Relaxed structures: ZrO2

The crystal structure of ZrO2 was changed from Pnma to fluorite or anatase. The composition was held, and the atoms and the lattice relaxed within each structure's symmetry.

ZrO2 (Pnma), relaxed in LDA:
{"group": "Pnma", "cell": {"a": 5.517, "b": 3.284, "c": 6.424}, "sites": [["O", "4c", 0.0256, 0.75, 0.6622], ["O", "4c", 0.1405, 0.75, 0.0734], ["Zr", "4c", 0.2457, 0.25, 0.887]]}

ZrO2 (Pnma), relaxed in r2SCAN+D3(BJ):
{"group": "Pnma", "cell": {"a": 5.565, "b": 3.336, "c": 6.478}, "sites": [["O", "4c", 0.0242, 0.75, 0.6609], ["O", "4c", 0.1398, 0.75, 0.0751], ["Zr", "4c", 0.2473, 0.25, 0.8903]]}

ZrO2 (Fm-3m), unstable to distortion according to a learned potential, relaxed in r2SCAN+D3(BJ):
{"group": "Fm-3m", "cell": {"a": 5.077}, "sites": [["O", "8c", 0.25, 0.25, 0.25], ["Zr", "4a", 0, 0, 0]]}

ZrO2 (I41/amd), relaxed in r2SCAN+D3(BJ):
{"group": "I4_1/amd", "origin": 2, "cell": {"a": 4.008, "c": 10.664}, "sites": [["O", "8e", 0, 0.25, 0.0766], ["Zr", "4a", 0, 0.25, 0.875]]}
